Crystal record: Ca3Mg3N4 (C2)

This crystal was derived from Ca3N2 (R-3c) by replacing 50% of the Ca by Mg in an ordered pattern.

Method
Structure relaxed by r2SCAN in our DFT code. Also run on that structure: the hybrid HSE06 (our DFT code). Relaxed separately: PBEsol (our DFT code) and the machine-learned potential MACE-MPA-0+D3(BJ).

Computing times, on virtual CPUs of a shared AMD EPYC server
Method | k-points | One run
r2SCAN (our DFT code) | 5×5×5 | 69 s on 1 CPU
PBEsol (our DFT code) | 5×5×5 | 35 s on 1 CPU
r2SCAN+D4 (our DFT code) | 5×5×5 | 32 s on 1 CPU
B1WC (VASP) | 3×3×3 | not given
HSE06 (our DFT code) | 3×3×3 | 48 s on 1 CPU
MACE-MPA-0+D3(BJ) | n/a | under 1 s on 1 CPU
One run is the wall time to compute the 10-atom cell from scratch, at fixed geometry with those k-points, plus any analysis of its bands, orbitals and charges, which differs between methods.

A machine-learned potential finds that this structure, once disturbed, distorts and gains at least 6 meV per atom.

Structure
{"space_group": "C2 (No. 5)", "abc_angstrom": [9.997, 5.841, 6.212], "angles": [90, 123.6, 90], "sites": [["N", "4c", 0.0855, 0.7449, 0.3104], ["N", "4c", 0.1256, 0.2359, 0.8331], ["Mg", "4c", 0.351, 0.3954, 0.0208], ["Ca", "4c", 0.1493, 0.1112, 0.4913], ["Ca", "2a", 0, 0.4529, 0], ["Mg", "2b", 0, 0.5723, 0.5]]}

Ca has 4 N at 2.34 to 2.45 Å; Mg has 4 N at 2.06 to 2.62 Å.

Properties
Method | Band gap (eV) | Formation energy (eV/atom) | Volume per atom (Å³) | Harmonic-mean electron mass (m_e)
r2SCAN | 1.20 | −0.822 | 15.10 | 0.205
HSE06 | 1.69 | n/a | n/a | n/a
PBEsol | 0.75 | −0.757 | 14.92 | 0.165
MACE-MPA-0+D3(BJ) | n/a | −0.852 | 14.62 | n/a

In r2SCAN the gap is direct; the valence edge is mainly N p.

Stability
At 0 K, r2SCAN finds no imaginary vibration at the zone centre, though PBEsol finds it unstable against strain.